Cubic Ba2GaNbO6 from first principles

This crystal was derived from Ba2GaTaO6 (Fm-3m) by replacing Ta by Nb.

We optimised the atoms and lattice with plane-wave r2SCAN in VASP, keeping the symmetry. We then ran G0W0@HSE06 (VASP) on the result. For comparison we relaxed it with PBEsol (VASP).

Computing times, on virtual CPUs of a shared Intel Xeon server
Method | k-points | One run
r2SCAN (VASP) | 6×6×6 | 4.2 min on 1 CPU
PBEsol (VASP) | 6×6×6 | 86 s on 1 CPU
mBJ (VASP) | 6×6×6 | 14 min on 1 CPU
mBEEF (VASP) | 6×6×6 | 3.5 min on 1 CPU
HSE06 (VASP) | 3×3×3 | 6.1 min on 4 CPUs
DSH (VASP) | 3×3×3 | 7.7 min on 4 CPUs
G0W0@HSE06 (VASP) | 3×3×3 | 17 min on 16 CPUs
evGW@r2SCAN (VASP) | 3×3×3 | 8.3 min on 16 CPUs
G0W0+BSE (VASP) | 5×5×5 | 10 min on 16 CPUs
One run is the wall time to compute the 10-atom cell from scratch, at fixed geometry with those k-points, plus any analysis of its bands, orbitals and charges, which differs between methods. One run of DSH (VASP) leaves out the run for its permittivity. The time of a method with +BSE in its name includes its semilocal bands and screening, but not the run whose gap it borrows.

The G0W0@HSE06 gap is rough, as its basis and k-mesh aren't fully converged. The thermal expansion is from quasi-harmonic theory to first order, for the perfect crystal. Against 74 measured crystals, r2SCAN's mean coefficient was typically 10% off, and one time in ten 30% or more. PBEsol's was no worse, at 9% and 21%. The phonons were computed in supercells, with k-meshes of their own. The learned potential's expansion is only a rough guide: typically 10% off PBEsol's, and at times a third or more.

Property | r2SCAN | G0W0@HSE06 | PBEsol
Band gap (eV) | 3.74 | 5.25 | 3.36
Formation energy (eV/atom) | −2.992 | n/a | −2.824
Volume per atom (Å³) | 13.13 | n/a | 12.93
Mean linear thermal expansion coefficient at 300 K (10⁻⁶/K) | 9.14 | n/a | 9.27

In r2SCAN the gap is nearly direct; the valence edge is mainly O p; the conduction edge is mainly Nb d. evGW@r2SCAN tends to overestimate gaps. The self-consistent evGW@r2SCAN in the program VASP gives a band gap of 5.54 eV. Excitons were added by the Bethe-Salpeter equation (G0W0+BSE, in VASP), on r2SCAN bands moved rigidly to the gap of G0W0@HSE06. In tests, such excitons' binding energies lay 10 to 90% above those of published calculations. The ions are held still. In a polar crystal their screening weakens the real binding, at times severalfold if it is well under 1 eV. The equation's k-mesh and limited bands can put its refractive index 5% off, or 10% near the absorption edge. Too narrow a borrowed gap puts the excitons too low by as much, and an index too high. In G0W0+BSE, the lowest direct exciton's binding energy is 1.02 eV and the mean refractive index at 589 nm is 2.16. The binding energy counts from the smallest direct gap, and that exciton is dark or weak.

At 0 K, r2SCAN finds no imaginary vibration at the zone centre.

The crystal is cubic (Fm-3m). Its primitive cell in extended XYZ format, in Å:
10
Lattice="0 4.034 4.034 4.034 0 4.034 4.034 4.034 0" pbc="T T T"
O 2.031 4.034 4.034
O 6.037 4.034 4.034
O 4.034 2.031 4.034
O 4.034 6.037 4.034
O 4.034 4.034 2.031
O 4.034 4.034 6.037
Ga 0 0 0
Ba 2.017 2.017 2.017
Ba 6.051 6.051 6.051
Nb 4.034 4.034 4.034